Relaxed structures: Sr2SnO4

In Sr2SnO4, one Sn atom in 4 was replaced by Zn, As or Mo. All runs used one cell of 28 atoms, in which the atoms and the lattice relaxed.

Zn substituting for Sn in Sr2SnO4 (P42/ncm), 1 in 4, spin-polarized, relaxed in r2SCAN:
{"group": "C2/m", "cell": {"a": 8.083, "b": 8.067, "c": 12.549, "beta": 90.01}, "sites": [["O", "4g", 0, 0.2484, 0], ["O", "4h", 0, 0.253, 0.5], ["O", "4i", 0.0248, 0, 0.6629], ["O", "4i", 0.0295, 0.5, 0.3368], ["O", "4i", 0.2477, 0.5, 0.5172], ["O", "4i", 0.2482, 0.5, 0.0217], ["O", "8j", 0.2497, 0.2809, 0.8363], ["Sn", "2c", 0, 0, 0.5], ["Sn", "4e", 0.25, 0.25, 0], ["Sr", "4i", 0.0096, 0, 0.1472], ["Sr", "4i", 0.0104, 0.5, 0.8521], ["Sr", "8j", 0.2491, 0.2582, 0.3576], ["Zn", "2d", 0, 0.5, 0.5]]}

Zn substituting for Sn in Sr2SnO4 (P42/ncm), 1 in 4, spin-polarized, relaxed in PBEsol:
{"group": "C2/m", "cell": {"a": 8.13, "b": 8.09, "c": 12.36, "beta": 90.04}, "sites": [["O", "4g", 0, 0.2467, 0], ["O", "4h", 0, 0.2503, 0.5], ["O", "4i", 0.0363, 0.5, 0.8355], ["O", "4i", 0.0378, 0, 0.1616], ["O", "4i", 0.2492, 0, 0.471], ["O", "4i", 0.2495, 0, 0.9762], ["O", "8j", 0.2499, 0.2901, 0.335], ["Sn", "2b", 0, 0.5, 0], ["Sn", "4f", 0.25, 0.25, 0.5], ["Sr", "4i", 0.0134, 0.5, 0.3531], ["Sr", "4i", 0.0136, 0, 0.6487], ["Sr", "8j", 0.2488, 0.2375, 0.142], ["Zn", "2a", 0, 0, 0]]}

Zn substituting for Sn in Sr2SnO4 (P42/ncm), 1 in 4, spin-polarized, relaxed in r2SCAN+rVV10:
{"group": "C2/m", "cell": {"a": 7.952, "b": 7.958, "c": 12.738, "beta": 90.06}, "sites": [["O", "4g", 0, 0.2542, 0], ["O", "4h", 0, 0.2078, 0.5], ["O", "4i", 0.0104, 0, 0.1613], ["O", "4i", 0.011, 0.5, 0.8366], ["O", "4i", 0.2075, 0.5, 0.508], ["O", "4i", 0.2457, 0.5, 0.0068], ["O", "8j", 0.2481, 0.2616, 0.3362], ["Sn", "2a", 0, 0, 0], ["Sn", "4f", 0.25, 0.25, 0.5], ["Sr", "4i", 0.0011, 0, 0.3494], ["Sr", "4i", 0.0085, 0.5, 0.3495], ["Sr", "8j", 0.2491, 0.2529, 0.8578], ["Zn", "2b", 0, 0.5, 0]]}

Zn substituting for Sn in Sr2SnO4 (P42/ncm), 1 in 4, spin-polarized, relaxed in HSE06:
{"group": "C2/m", "cell": {"a": 8.061, "b": 8.237, "c": 12.499, "beta": 91.68}, "sites": [["O", "4g", 0, 0.2553, 0], ["O", "4h", 0, 0.2502, 0.5], ["O", "4i", 0.0208, 0, 0.1694], ["O", "4i", 0.0544, 0.5, 0.838], ["O", "4i", 0.2422, 0, 0.9636], ["O", "4i", 0.2464, 0, 0.4775], ["O", "8j", 0.2435, 0.2854, 0.337], ["Sn", "2b", 0, 0.5, 0], ["Sn", "4f", 0.25, 0.25, 0.5], ["Sr", "4i", 0.006, 0.5, 0.3508], ["Sr", "4i", 0.0236, 0, 0.6402], ["Sr", "8j", 0.2483, 0.24, 0.14], ["Zn", "2a", 0, 0, 0]]}

As substituting for Sn in Sr2SnO4 (P42/ncm), 1 in 4, spin-polarized, relaxed in r2SCAN:
{"group": "C2/m", "cell": {"a": 8.095, "b": 8.074, "c": 12.538, "beta": 90.03}, "sites": [["As", "2a", 0, 0, 0], ["O", "4g", 0, 0.2423, 0], ["O", "4h", 0, 0.2498, 0.5], ["O", "4i", 0.0257, 0, 0.1576], ["O", "4i", 0.028, 0.5, 0.8365], ["O", "4i", 0.2425, 0, 0.9838], ["O", "4i", 0.2496, 0, 0.4774], ["O", "8j", 0.25, 0.2818, 0.3364], ["Sn", "2b", 0, 0.5, 0], ["Sn", "4f", 0.25, 0.25, 0.5], ["Sr", "4i", 0.01, 0, 0.6488], ["Sr", "4i", 0.01, 0.5, 0.3531], ["Sr", "8j", 0.2496, 0.2412, 0.1446]]}

As substituting for Sn in Sr2SnO4 (P42/ncm), 1 in 4, spin-polarized, relaxed in PBEsol:
{"group": "C2/m", "cell": {"a": 8.127, "b": 8.093, "c": 12.376, "beta": 90.05}, "sites": [["As", "2a", 0, 0, 0], ["O", "4g", 0, 0.2418, 0], ["O", "4h", 0, 0.2494, 0.5], ["O", "4i", 0.0346, 0, 0.1581], ["O", "4i", 0.0381, 0.5, 0.8352], ["O", "4i", 0.2422, 0, 0.9778], ["O", "4i", 0.2498, 0, 0.4705], ["O", "8j", 0.2499, 0.2907, 0.3353], ["Sn", "2b", 0, 0.5, 0], ["Sn", "4f", 0.25, 0.25, 0.5], ["Sr", "4i", 0.0133, 0, 0.649], ["Sr", "4i", 0.0134, 0.5, 0.3533], ["Sr", "8j", 0.2494, 0.2373, 0.1445]]}

As substituting for Sn in Sr2SnO4 (P42/ncm), 1 in 4, spin-polarized, relaxed in r2SCAN+rVV10:
{"group": "C2/m", "cell": {"a": 8.059, "b": 8.038, "c": 12.52, "beta": 90.02}, "sites": [["As", "2a", 0, 0, 0], ["O", "4g", 0, 0.2422, 0], ["O", "4h", 0, 0.2493, 0.5], ["O", "4i", 0.024, 0, 0.1579], ["O", "4i", 0.0262, 0.5, 0.8362], ["O", "4i", 0.2424, 0, 0.9849], ["O", "4i", 0.25, 0, 0.4783], ["O", "8j", 0.25, 0.2803, 0.3361], ["Sn", "2b", 0, 0.5, 0], ["Sn", "4f", 0.25, 0.25, 0.5], ["Sr", "4i", 0.009, 0, 0.6489], ["Sr", "4i", 0.0094, 0.5, 0.3531], ["Sr", "8j", 0.2497, 0.2421, 0.1447]]}

As substituting for Sn in Sr2SnO4 (P42/ncm), 1 in 4, spin-polarized, relaxed in HSE06:
{"group": "C2/m", "cell": {"a": 8.105, "b": 8.082, "c": 12.469, "beta": 90.04}, "sites": [["As", "2a", 0, 0, 0], ["O", "4g", 0, 0.2419, 0], ["O", "4h", 0, 0.2498, 0.5], ["O", "4i", 0.0305, 0, 0.1564], ["O", "4i", 0.0336, 0.5, 0.8365], ["O", "4i", 0.2422, 0, 0.9808], ["O", "4i", 0.2494, 0, 0.4746], ["O", "8j", 0.25, 0.2862, 0.3366], ["Sn", "2b", 0, 0.5, 0], ["Sn", "4f", 0.25, 0.25, 0.5], ["Sr", "4i", 0.0118, 0.5, 0.353], ["Sr", "4i", 0.0121, 0, 0.6489], ["Sr", "8j", 0.2495, 0.2389, 0.1446]]}

Mo substituting for Sn in Sr2SnO4 (P42/ncm), 1 in 4, spin-polarized, relaxed in r2SCAN:
{"group": "C2/m", "cell": {"a": 8.175, "b": 8.112, "c": 12.484, "beta": 90.1}, "sites": [["Mo", "2a", 0, 0, 0], ["O", "4g", 0, 0.2462, 0], ["O", "4h", 0, 0.2493, 0.5], ["O", "4i", 0.0325, 0, 0.1603], ["O", "4i", 0.0359, 0.5, 0.8374], ["O", "4i", 0.2478, 0.5, 0.0244], ["O", "4i", 0.2497, 0.5, 0.5247], ["O", "8j", 0.2495, 0.2854, 0.3366], ["Sn", "2b", 0, 0.5, 0], ["Sn", "4f", 0.25, 0.25, 0.5], ["Sr", "4i", 0.011, 0.5, 0.3529], ["Sr", "4i", 0.0114, 0, 0.6473], ["Sr", "8j", 0.2492, 0.239, 0.145]]}

Mo substituting for Sn in Sr2SnO4 (P42/ncm), 1 in 4, spin-polarized, relaxed in PBEsol:
{"group": "C2/m", "cell": {"a": 8.176, "b": 8.117, "c": 12.345, "beta": 90.16}, "sites": [["Mo", "2a", 0, 0, 0], ["O", "4g", 0, 0.2453, 0], ["O", "4h", 0, 0.2487, 0.5], ["O", "4i", 0.0374, 0, 0.1606], ["O", "4i", 0.0423, 0.5, 0.8365], ["O", "4i", 0.249, 0.5, 0.5301], ["O", "4i", 0.2494, 0.5, 0.0292], ["O", "8j", 0.2492, 0.292, 0.3354], ["Sn", "2b", 0, 0.5, 0], ["Sn", "4f", 0.25, 0.25, 0.5], ["Sr", "4i", 0.0138, 0.5, 0.3529], ["Sr", "4i", 0.0141, 0, 0.6476], ["Sr", "8j", 0.2484, 0.2363, 0.1448]]}

Mo substituting for Sn in Sr2SnO4 (P42/ncm), 1 in 4, spin-polarized, relaxed in r2SCAN+rVV10:
{"group": "C2/m", "cell": {"a": 8.14, "b": 8.078, "c": 12.463, "beta": 90.11}, "sites": [["Mo", "2a", 0, 0, 0], ["O", "4g", 0, 0.2464, 0], ["O", "4h", 0, 0.2487, 0.5], ["O", "4i", 0.0311, 0, 0.1606], ["O", "4i", 0.0347, 0.5, 0.8371], ["O", "4i", 0.2479, 0.5, 0.0237], ["O", "4i", 0.249, 0.5, 0.524], ["O", "8j", 0.2494, 0.2842, 0.3363], ["Sn", "2b", 0, 0.5, 0], ["Sn", "4f", 0.25, 0.25, 0.5], ["Sr", "4i", 0.0104, 0.5, 0.3529], ["Sr", "4i", 0.0106, 0, 0.6474], ["Sr", "8j", 0.2492, 0.2397, 0.1451]]}

Mo substituting for Sn in Sr2SnO4 (P42/ncm), 1 in 4, spin-polarized, relaxed in HSE06:
{"group": "C2/m", "cell": {"a": 8.176, "b": 8.11, "c": 12.426, "beta": 90.08}, "sites": [["Mo", "2a", 0, 0, 0], ["O", "4g", 0, 0.2458, 0], ["O", "4h", 0, 0.2487, 0.5], ["O", "4i", 0.0351, 0, 0.1597], ["O", "4i", 0.0381, 0.5, 0.8376], ["O", "4i", 0.2481, 0.5, 0.0254], ["O", "4i", 0.249, 0.5, 0.5266], ["O", "8j", 0.2496, 0.2884, 0.3368], ["Sn", "2b", 0, 0.5, 0], ["Sn", "4f", 0.25, 0.25, 0.5], ["Sr", "4i", 0.0127, 0, 0.6475], ["Sr", "4i", 0.0128, 0.5, 0.3528], ["Sr", "8j", 0.2494, 0.2378, 0.1451]]}
